Relaxed structures: Ag9Cu

Films of Ag9Cu were cut with (100) or (110) faces. Each has the bulk's composition, and bare surfaces. Indices refer to the conventional cell of the ordered crystal (C2/m). On the cubic axes of the simpler crystal in which Cu and Ag aren't told apart, (100) is of the type {100} and (110) is of the type {551}. The in-plane lattice was held at the bulk's, and all atoms relaxed.

Ag9Cu (C2/m), relaxed in PBEsol:
{"group": "C2/m", "cell": {"a": 19.72, "b": 2.876, "c": 5.76, "beta": 98.43}, "sites": [["Ag", "2c", 0, 0, 0.5], ["Ag", "4i", 0.0953, 0.5, 0.289], ["Ag", "4i", 0.0957, 0.5, 0.8062], ["Ag", "4i", 0.1973, 0, 0.5974], ["Ag", "4i", 0.1997, 0, 0.1013], ["Cu", "2a", 0, 0, 0]]}

The (100) surface of Ag9Cu (C2/m), 9.9 Å film, relaxed in r2SCAN:
10
Lattice="2.9107 0 0 0 5.8385 0 0 0 20.9085" pbc="T T F"
Ag 1.455 1.46 6.536
Ag 1.455 4.379 6.619
Ag 0 0.059 8.569
Ag 0 2.861 8.569
Cu 1.455 1.46 10.454
Ag 1.455 4.379 10.454
Ag 0 0.059 12.339
Ag 0 2.861 12.339
Ag 1.455 4.379 14.289
Ag 1.455 1.46 14.373

The (100) surface of Ag9Cu (C2/m), 9.9 Å film, relaxed in PBEsol:
10
Lattice="2.8768 0 0 0 5.7599 0 0 0 20.9085" pbc="T T F"
Ag 1.438 1.44 6.57
Ag 1.438 4.32 6.642
Ag 0 0.052 8.578
Ag 0 2.828 8.578
Cu 1.438 1.44 10.454
Ag 1.438 4.32 10.454
Ag 0 0.052 12.33
Ag 0 2.828 12.33
Ag 1.438 1.44 14.338
Ag 1.438 4.32 14.266

The (110) surface of Ag9Cu (C2/m), 11.2 Å film, relaxed in r2SCAN:
40
Lattice="5.8385 -0.0015 0 -1.4626 9.959 0 0 0 23.6855" pbc="T T F"
Ag -0.04 8.292 6.512
Ag 2.959 8.3 6.507
Ag 0.003 4.24 7.01
Ag 2.916 4.177 7.052
Ag 2.918 0.457 7.461
Cu 0.004 0.335 7.777
Ag 1.467 6.428 8.043
Ag 4.368 6.397 8.052
Ag 1.402 2.427 8.66
Ag 4.436 2.428 8.659
Ag -0.023 8.637 9.284
Ag 2.938 8.644 9.28
Ag 0.005 4.677 9.843
Ag 2.912 4.625 9.86
Cu -0.001 0.795 10.407
Ag 2.919 0.8 10.39
Ag 4.368 6.842 10.974
Ag 1.465 6.882 10.974
Ag 1.406 2.846 11.57
Ag 4.43 2.851 11.57
Ag -0.055 9.106 12.115
Ag 2.969 9.111 12.115
Ag 0.007 5.115 12.712
Ag 2.911 5.075 12.712
Cu 0 1.205 13.279
Ag 2.918 1.198 13.295
Ag 1.463 7.332 13.826
Ag 4.371 7.28 13.842
Ag 1.437 3.313 14.405
Ag 4.399 3.32 14.402
Ag -0.061 9.529 15.026
Ag 2.973 9.53 15.025
Ag 2.908 5.529 15.642
Ag 0.007 5.56 15.634
Cu -0.005 1.665 15.909
Ag 2.92 1.541 16.225
Ag 1.459 7.78 16.634
Ag 4.372 7.717 16.675
Ag 1.416 3.657 17.179
Ag 4.416 3.665 17.174

The (110) surface of Ag9Cu (C2/m), 11.2 Å film, relaxed in PBEsol:
40
Lattice="5.7599 -0.0014 0 -1.4428 9.8586 0 0 0 23.6855" pbc="T T F"
Ag -0.034 8.203 6.569
Ag 2.914 8.211 6.564
Ag 2.877 4.149 7.102
Ag 0.003 4.206 7.066
Ag 2.88 0.455 7.514
Cu 0.003 0.342 7.801
Ag 4.31 6.341 8.105
Ag 1.447 6.368 8.098
Ag 1.388 2.414 8.7
Ag 4.371 2.416 8.701
Ag -0.022 8.556 9.31
Ag 2.898 8.562 9.307
Ag 0.004 4.632 9.867
Ag 2.873 4.586 9.881
Cu 0 0.791 10.432
Ag 2.88 0.796 10.412
Ag 1.444 6.811 10.984
Ag 4.31 6.776 10.984
Ag 1.393 2.828 11.574
Ag 4.365 2.834 11.573
Ag -0.048 9.003 12.112
Ag 2.924 9.008 12.112
Ag 2.873 5.025 12.701
Ag 0.006 5.06 12.702
Cu -0.001 1.188 13.253
Ag 2.879 1.182 13.274
Ag 4.312 7.204 13.818
Ag 1.444 7.25 13.805
Ag 1.419 3.274 14.378
Ag 4.338 3.281 14.375
Ag -0.055 9.42 14.984
Ag 2.929 9.423 14.985
Ag 0.006 5.495 15.581
Ag 2.87 5.468 15.588
Cu -0.004 1.638 15.885
Ag 2.88 1.523 16.171
Ag 4.314 7.63 16.62
Ag 1.44 7.688 16.583
Ag 1.402 3.626 17.121
Ag 4.351 3.633 17.116
